Relaxed structures: Ti10Ge3Si3

In Ti10Ge3Si3, one Si atom in 6 was replaced by Al, Ni or Ga. All runs used one cell of 32 atoms, in which the atoms and the lattice relaxed.

Ti10Ge3Si3 (P-62m), relaxed in r2SCAN:
{"group": "P-62m", "cell": {"a": 7.494, "c": 5.158}, "sites": [["Ge", "3f", 0, 0.3918, 0], ["Si", "3g", 0, 0.611, 0.5], ["Ti", "3f", 0, 0.7495, 0], ["Ti", "3g", 0, 0.2517, 0.5], ["Ti", "4h", "1/3", "2/3", 0.2535]]}

Ti10Ge3Si3 (P-62m), relaxed in PBEsol:
{"group": "P-62m", "cell": {"a": 7.448, "c": 5.112}, "sites": [["Ge", "3f", 0, 0.3925, 0], ["Si", "3g", 0, 0.6102, 0.5], ["Ti", "3f", 0, 0.7506, 0], ["Ti", "3g", 0, 0.2507, 0.5], ["Ti", "4h", "1/3", "2/3", 0.2534]]}

Ti10Ge3Si3 (P-62m), relaxed in HSE06:
{"group": "P-62m", "cell": {"a": 7.466, "c": 5.135}, "sites": [["Ge", "3f", 0, 0.3925, 0], ["Si", "3g", 0, 0.6104, 0.5], ["Ti", "3f", 0, 0.7507, 0], ["Ti", "3g", 0, 0.2507, 0.5], ["Ti", "4h", "1/3", "2/3", 0.2533]]}

Ti10Ge3Si3 (P-62m), relaxed in HISS:
{"group": "P-62m", "cell": {"a": 7.434, "c": 5.113}, "sites": [["Ge", "3f", 0, 0.3928, 0], ["Si", "3g", 0, 0.6101, 0.5], ["Ti", "3f", 0, 0.7517, 0], ["Ti", "3g", 0, 0.2496, 0.5], ["Ti", "4h", "1/3", "2/3", 0.2531]]}

Al substituting for Si in Ti10Ge3Si3 (P-62m), 1 in 6, relaxed in r2SCAN:
{"group": "Amm2", "cell": {"a": 10.34, "b": 13.034, "c": 7.505}, "sites": [["Al", "2b", 0.5, 0, 0.3945], ["Ge", "4c", 0.2555, 0, 0.6053], ["Ge", "8f", 0.2488, 0.1951, 0.1963], ["Si", "2a", 0, 0, 0.3885], ["Si", "4d", 0, 0.1945, 0.8057], ["Si", "4e", 0.5, 0.1944, 0.8048], ["Ti", "2a", 0, 0, 0.7478], ["Ti", "2b", 0.5, 0, 0.7591], ["Ti", "4c", 0.2456, 0, 0.246], ["Ti", "4d", 0, 0.1262, 0.1259], ["Ti", "4e", 0.5, 0.127, 0.1231], ["Ti", "8f", 0.1226, 0.1661, 0.5006], ["Ti", "8f", 0.2485, 0.1255, 0.8738], ["Ti", "8f", 0.3754, 0.1702, 0.5015]]}

Al substituting for Si in Ti10Ge3Si3 (P-62m), 1 in 6, relaxed in PBEsol:
{"group": "Amm2", "cell": {"a": 10.249, "b": 12.955, "c": 7.459}, "sites": [["Al", "2b", 0.5, 0, 0.3946], ["Ge", "4c", 0.255, 0, 0.6048], ["Ge", "8f", 0.2488, 0.1954, 0.1966], ["Si", "2a", 0, 0, 0.3895], ["Si", "4d", 0, 0.1948, 0.8054], ["Si", "4e", 0.5, 0.1948, 0.8043], ["Ti", "2a", 0, 0, 0.7489], ["Ti", "2b", 0.5, 0, 0.7604], ["Ti", "4c", 0.2453, 0, 0.2449], ["Ti", "4d", 0, 0.1257, 0.1256], ["Ti", "4e", 0.5, 0.1268, 0.1225], ["Ti", "8f", 0.1227, 0.1662, 0.5006], ["Ti", "8f", 0.2487, 0.125, 0.8743], ["Ti", "8f", 0.3753, 0.1701, 0.5014]]}

Al substituting for Si in Ti10Ge3Si3 (P-62m), 1 in 6, relaxed in HSE06:
{"group": "Amm2", "cell": {"a": 10.298, "b": 12.973, "c": 7.481}, "sites": [["Al", "2b", 0.5, 0, 0.3935], ["Ge", "4c", 0.2552, 0, 0.6053], ["Ge", "8f", 0.2489, 0.1954, 0.1967], ["Si", "2a", 0, 0, 0.3888], ["Si", "4d", 0, 0.1948, 0.8054], ["Si", "4e", 0.5, 0.1946, 0.8044], ["Ti", "2a", 0, 0, 0.7483], ["Ti", "2b", 0.5, 0, 0.7582], ["Ti", "4c", 0.2454, 0, 0.2455], ["Ti", "4d", 0, 0.1257, 0.1253], ["Ti", "4e", 0.5, 0.1262, 0.1219], ["Ti", "8f", 0.1227, 0.1662, 0.5008], ["Ti", "8f", 0.2482, 0.1249, 0.8748], ["Ti", "8f", 0.3753, 0.1702, 0.5017]]}

Al substituting for Si in Ti10Ge3Si3 (P-62m), 1 in 6, relaxed in HISS:
{"group": "Amm2", "cell": {"a": 10.251, "b": 12.917, "c": 7.453}, "sites": [["Al", "2b", 0.5, 0, 0.3932], ["Ge", "4c", 0.2553, 0, 0.6054], ["Ge", "8f", 0.2488, 0.1955, 0.1969], ["Si", "2a", 0, 0, 0.3888], ["Si", "4d", 0, 0.195, 0.8052], ["Si", "4e", 0.5, 0.1946, 0.8044], ["Ti", "2a", 0, 0, 0.7496], ["Ti", "2b", 0.5, 0, 0.7587], ["Ti", "4c", 0.2457, 0, 0.2441], ["Ti", "4d", 0, 0.1251, 0.1246], ["Ti", "4e", 0.5, 0.1251, 0.1207], ["Ti", "8f", 0.1229, 0.1661, 0.5008], ["Ti", "8f", 0.2482, 0.1242, 0.8756], ["Ti", "8f", 0.3752, 0.1701, 0.5019]]}

Ni substituting for Si in Ti10Ge3Si3 (P-62m), 1 in 6, relaxed in r2SCAN:
{"group": "Amm2", "cell": {"a": 10.326, "b": 12.926, "c": 7.492}, "sites": [["Ge", "4c", 0.246, 0, 0.607], ["Ge", "8f", 0.2492, 0.1961, 0.1954], ["Ni", "2a", 0, 0, 0.3893], ["Si", "2b", 0.5, 0, 0.3884], ["Si", "4d", 0, 0.1944, 0.8058], ["Si", "4e", 0.5, 0.1946, 0.8055], ["Ti", "2a", 0, 0, 0.7551], ["Ti", "2b", 0.5, 0, 0.7498], ["Ti", "4c", 0.2479, 0, 0.2502], ["Ti", "4d", 0, 0.122, 0.1258], ["Ti", "4e", 0.5, 0.1253, 0.1243], ["Ti", "8f", 0.1223, 0.165, 0.4986], ["Ti", "8f", 0.2523, 0.1228, 0.8758], ["Ti", "8f", 0.3764, 0.1663, 0.5003]]}

Ni substituting for Si in Ti10Ge3Si3 (P-62m), 1 in 6, relaxed in PBEsol:
{"group": "Amm2", "cell": {"a": 10.227, "b": 12.849, "c": 7.447}, "sites": [["Ge", "4c", 0.2462, 0, 0.6066], ["Ge", "8f", 0.2491, 0.1966, 0.1957], ["Ni", "2a", 0, 0, 0.3905], ["Si", "2b", 0.5, 0, 0.3892], ["Si", "4d", 0, 0.1949, 0.8053], ["Si", "4e", 0.5, 0.1951, 0.805], ["Ti", "2a", 0, 0, 0.7569], ["Ti", "2b", 0.5, 0, 0.7504], ["Ti", "4c", 0.2477, 0, 0.2494], ["Ti", "4d", 0, 0.1216, 0.125], ["Ti", "4e", 0.5, 0.125, 0.1239], ["Ti", "8f", 0.1221, 0.1647, 0.4985], ["Ti", "8f", 0.2519, 0.1225, 0.8763], ["Ti", "8f", 0.3761, 0.1663, 0.5002]]}

Ni substituting for Si in Ti10Ge3Si3 (P-62m), 1 in 6, relaxed in HSE06:
{"group": "Amm2", "cell": {"a": 10.294, "b": 12.867, "c": 7.461}, "sites": [["Ge", "4c", 0.2461, 0, 0.6071], ["Ge", "8f", 0.249, 0.1963, 0.1956], ["Ni", "2a", 0, 0, 0.3879], ["Si", "2b", 0.5, 0, 0.3887], ["Si", "4d", 0, 0.1947, 0.8056], ["Si", "4e", 0.5, 0.1947, 0.8055], ["Ti", "2a", 0, 0, 0.7573], ["Ti", "2b", 0.5, 0, 0.7513], ["Ti", "4c", 0.2488, 0, 0.2485], ["Ti", "4d", 0, 0.1216, 0.1249], ["Ti", "4e", 0.5, 0.1247, 0.1235], ["Ti", "8f", 0.1227, 0.1647, 0.4987], ["Ti", "8f", 0.2528, 0.1221, 0.8765], ["Ti", "8f", 0.3766, 0.1664, 0.5003]]}

Ni substituting for Si in Ti10Ge3Si3 (P-62m), 1 in 6, relaxed in HISS:
{"group": "Amm2", "cell": {"a": 10.249, "b": 12.815, "c": 7.431}, "sites": [["Ge", "4c", 0.245, 0, 0.607], ["Ge", "8f", 0.2491, 0.1962, 0.1957], ["Ni", "2a", 0, 0, 0.3878], ["Si", "2b", 0.5, 0, 0.388], ["Si", "4d", 0, 0.1947, 0.8055], ["Si", "4e", 0.5, 0.1947, 0.8057], ["Ti", "2a", 0, 0, 0.7583], ["Ti", "2b", 0.5, 0, 0.7524], ["Ti", "4c", 0.2483, 0, 0.2475], ["Ti", "4d", 0, 0.1212, 0.124], ["Ti", "4e", 0.5, 0.124, 0.1225], ["Ti", "8f", 0.1229, 0.1652, 0.499], ["Ti", "8f", 0.2528, 0.1214, 0.8771], ["Ti", "8f", 0.3764, 0.1661, 0.5005]]}

Ga substituting for Si in Ti10Ge3Si3 (P-62m), 1 in 6, relaxed in r2SCAN:
{"group": "Amm2", "cell": {"a": 10.341, "b": 13.004, "c": 7.502}, "sites": [["Ga", "2b", 0.5, 0, 0.3897], ["Ge", "4c", 0.2516, 0, 0.6074], ["Ge", "8f", 0.2497, 0.1953, 0.1963], ["Si", "2a", 0, 0, 0.3893], ["Si", "4d", 0, 0.1945, 0.8058], ["Si", "4e", 0.5, 0.1946, 0.8045], ["Ti", "2a", 0, 0, 0.7487], ["Ti", "2b", 0.5, 0, 0.7543], ["Ti", "4c", 0.2456, 0, 0.2482], ["Ti", "4d", 0, 0.1261, 0.1261], ["Ti", "4e", 0.5, 0.1269, 0.1229], ["Ti", "8f", 0.1229, 0.1666, 0.5004], ["Ti", "8f", 0.249, 0.1253, 0.8745], ["Ti", "8f", 0.3758, 0.1685, 0.5009]]}

Ga substituting for Si in Ti10Ge3Si3 (P-62m), 1 in 6, relaxed in PBEsol:
{"group": "Amm2", "cell": {"a": 10.249, "b": 12.925, "c": 7.455}, "sites": [["Ga", "2b", 0.5, 0, 0.3904], ["Ge", "4c", 0.2515, 0, 0.6068], ["Ge", "8f", 0.2497, 0.1957, 0.1966], ["Si", "2a", 0, 0, 0.3901], ["Si", "4d", 0, 0.1949, 0.8054], ["Si", "4e", 0.5, 0.195, 0.8041], ["Ti", "2a", 0, 0, 0.7498], ["Ti", "2b", 0.5, 0, 0.7555], ["Ti", "4c", 0.2457, 0, 0.2472], ["Ti", "4d", 0, 0.1256, 0.1257], ["Ti", "4e", 0.5, 0.1265, 0.1226], ["Ti", "8f", 0.123, 0.1666, 0.5004], ["Ti", "8f", 0.2491, 0.1248, 0.8749], ["Ti", "8f", 0.3758, 0.1684, 0.5008]]}

Ga substituting for Si in Ti10Ge3Si3 (P-62m), 1 in 6, relaxed in HSE06:
{"group": "Amm2", "cell": {"a": 10.297, "b": 12.95, "c": 7.478}, "sites": [["Ga", "2b", 0.5, 0, 0.3897], ["Ge", "4c", 0.2519, 0, 0.607], ["Ge", "8f", 0.2497, 0.1956, 0.1967], ["Si", "2a", 0, 0, 0.3896], ["Si", "4d", 0, 0.1948, 0.8055], ["Si", "4e", 0.5, 0.1948, 0.8041], ["Ti", "2a", 0, 0, 0.7494], ["Ti", "2b", 0.5, 0, 0.7551], ["Ti", "4c", 0.2454, 0, 0.2473], ["Ti", "4d", 0, 0.1257, 0.1255], ["Ti", "4e", 0.5, 0.1263, 0.1216], ["Ti", "8f", 0.123, 0.1666, 0.5005], ["Ti", "8f", 0.2486, 0.1246, 0.8752], ["Ti", "8f", 0.3756, 0.1688, 0.5011]]}

Ga substituting for Si in Ti10Ge3Si3 (P-62m), 1 in 6, relaxed in HISS:
{"group": "Amm2", "cell": {"a": 10.249, "b": 12.893, "c": 7.45}, "sites": [["Ga", "2b", 0.5, 0, 0.3893], ["Ge", "4c", 0.2518, 0, 0.6071], ["Ge", "8f", 0.2497, 0.1957, 0.1968], ["Si", "2a", 0, 0, 0.3897], ["Si", "4d", 0, 0.1949, 0.8054], ["Si", "4e", 0.5, 0.1948, 0.804], ["Ti", "2a", 0, 0, 0.7507], ["Ti", "2b", 0.5, 0, 0.756], ["Ti", "4c", 0.2456, 0, 0.2462], ["Ti", "4d", 0, 0.125, 0.1247], ["Ti", "4e", 0.5, 0.1254, 0.1205], ["Ti", "8f", 0.1232, 0.1666, 0.5006], ["Ti", "8f", 0.2487, 0.1239, 0.876], ["Ti", "8f", 0.3755, 0.1686, 0.5011]]}
